Computed properties of TiAl2Si2 (P-3m1)

TiAl2Si2 was derived from ScAl2Si2 (P-3m1) by replacing Sc by Ti.

How was it computed?
r2SCAN: meta-GGA DFT (our DFT code), gave the structure
PBEsol: plane-wave DFT (our DFT code), relaxed for itself

Computing times, on virtual CPUs of a shared AMD EPYC server
Method | k-points | One run
r2SCAN (our DFT code) | 11×11×6 | 32 s on 1 CPU
PBEsol (our DFT code) | 11×11×6 | 20 s on 1 CPU
r2SCAN-L (VASP) | 11×11×6 | not given
LAK (VASP) | 11×11×6 | not given
HSE06 (our DFT code) | 9×9×5 | 45 s on 2 CPUs
RPA@r2SCAN (VASP) | n/a | not given
PBEsol+DMFT (w2dynamics) | 14×14×8 | not given
One run is the wall time to compute the 5-atom cell from scratch, at fixed geometry with those k-points, plus any analysis of its bands, orbitals and charges, which differs between methods. The RPA's time for a cell covers about twenty starts of its program, on the primitive cell and several k-meshes, which count as one run. DMFT's k-points and times are for primitive cells, which can have fewer atoms, and one run covers its bands and all the iterations of its loop.

A machine-learned potential finds that this structure, once disturbed, distorts and gains at least 14 meV per atom. The plasma energy is the unscreened one, from the bands' slopes on the Fermi surface, which was sampled on a fine grid of its own, and not on the k-mesh. It is not the plasmon's energy, which is shifted by transitions between bands. Among metals that have been measured, Drude fits to optical data mostly come within 10% of such values for simple and noble metals. They are up to about 40% lower for transition metals and their compounds, and lower still for strongly correlated ones. The mean over directions is a root mean square, and can be far from the value in any one direction: here the values in the basal plane and along c differ by a factor of up to 2.0. The product ρλ of resistivity and mean free path follows from the Fermi surface alone, which was sampled on a fine grid of its own, and not on the k-mesh. It assumes one mean free path λ for all electrons, and gives neither ρ nor λ by itself. The smaller it is, the less resistivity a thin film's or wire's surfaces add. As a guide to real films it is rough: among metals that have been measured, fits to resistivity against thickness match it for some, and are larger for most, at times tenfold. The mean over directions is a harmonic one, and can be far from the value in any one direction: here the values in the basal plane and along c differ by a factor of up to 2.9.

Where are the atoms?
The crystal is trigonal (P-3m1). Its primitive cell in POSCAR format:
TiAl2Si2
1.0
4.0772 0 0
-2.0386 3.531 0
0 0 5.862
Al Si Ti
2 2 1
Direct
0.3333 0.6667 0.3372
0.6667 0.3333 0.6628
0.3333 0.6667 0.7688
0.6667 0.3333 0.2312
0 0 0

What does the calculation predict?
Property | Method and value
Formation energy (eV/atom) | r2SCAN gives −0.101, PBEsol gives −0.127
Volume per atom (Å³) | r2SCAN gives 16.88, PBEsol gives 16.63
Drude plasma energy (mean over directions), in eV | r2SCAN gives 2.26, PBEsol gives 2.05
Resistivity times mean free path, ρλ (mean over directions), in 10⁻¹⁶ Ω m² | r2SCAN gives 37.6, PBEsol gives 47.0

It has no band gap in r2SCAN, and the states at the Fermi level are mainly Ti d. It has none in HSE06 either. Dynamical mean-field theory (PBEsol+DMFT in w2dynamics; U = 3.7 eV and J = 0.57 eV on Ti d) describes the paramagnet at 600 K. Such results depend on U and J. The paramagnet is a Fermi liquid. It has a mass enhancement of 1.2 and no large unscreened d moment.

What is known of its stability?
At 0 K, PBEsol finds no imaginary vibration at the zone centre. The RPA's numerical error is about 5 meV per atom in a crystal with a clear gap and 15 in one without, or at times three times that, so it doesn't resolve smaller differences. In RPA@r2SCAN (VASP), at the r2SCAN geometry, this crystal's formation energy from the elements is −0.085 eV/atom.